Relaxed structures: MgO

One point defect at a time was put into MgO: O vacancy; Mg vacancy; O interstitial. The perfect cell has 54 atoms. Its lattice was held, and the atoms relaxed.

A neutral O interstitial in MgO (Fm-3m), 54-atom cell, relaxed in PBE (VASP):
{"group": "R-3m", "cell": {"a": 9.009, "c": 22.068}, "sites": [["Mg", "3a", 0, 0, 0], ["Mg", "6c", 0, 0, 0.3329], ["Mg", "18f", 0, 0.3347, 0], ["Mg", "18h", 0.098, 0.549, 0.2264], ["Mg", "18h", 0.1099, 0.555, 0.8894], ["Mg", "18h", 0.1106, 0.5553, 0.5552], ["O", "6c", 0, 0, 0.1664], ["O", "6c", 0, 0, 0.4675], ["O", "18g", 0, 0.3319, 0.5], ["O", "18h", 0.1057, 0.5529, 0.0525], ["O", "18h", 0.1097, 0.5549, 0.3897], ["O", "18h", 0.1097, 0.2195, 0.055]]}
